Relaxed structures: Ni8In

In Ni8In, the spins of the Ni atoms were started parallel, alternating in sign from one plane of Ni to the next, or absent. The atoms, the lattice and the sizes of the moments relaxed in each state.

Ni8In (I4/mmm), spins ferromagnetic, relaxed in PBEsol (VASP):
{"group": "I4/mmm", "cell": {"a": 7.558, "c": 3.558}, "sites": [["In", "2a", 0, 0, 0], ["Ni", "8h", 0.1753, 0.1753, 0.5], ["Ni", "8i", 0, 0.3414, 0]]}

Ni8In (I4/mmm), spins alternating (001) planes, relaxed in r2SCAN (VASP) (doubtful: differences from other cells or methods may come from unequal k-meshes, smearings or other settings):
{"group": "I4/mmm", "cell": {"a": 7.571, "c": 3.577}, "sites": [["In", "2a", 0, 0, 0], ["Ni", "8h", 0.1752, 0.1752, 0.5], ["Ni", "8i", 0, 0.3416, 0]]}

Ni8In (I4/mmm), spins alternating (001) planes, relaxed in PBEsol (VASP) (doubtful: differences from other cells or methods may come from unequal k-meshes, smearings or other settings):
{"group": "I4/mmm", "cell": {"a": 7.55, "c": 3.556}, "sites": [["In", "2a", 0, 0, 0], ["Ni", "8h", 0.1751, 0.1751, 0.5], ["Ni", "8i", 0, 0.3413, 0]]}

Ni8In (I4/mmm), no spin, relaxed in r2SCAN (VASP):
{"group": "I4/mmm", "cell": {"a": 7.582, "c": 3.565}, "sites": [["In", "2a", 0, 0, 0], ["Ni", "8h", 0.1754, 0.1754, 0.5], ["Ni", "8i", 0, 0.3414, 0]]}

Ni8In (I4/mmm), no spin, relaxed in PBEsol (VASP):
{"group": "I4/mmm", "cell": {"a": 7.555, "c": 3.552}, "sites": [["In", "2a", 0, 0, 0], ["Ni", "8h", 0.1753, 0.1753, 0.5], ["Ni", "8i", 0, 0.3413, 0]]}
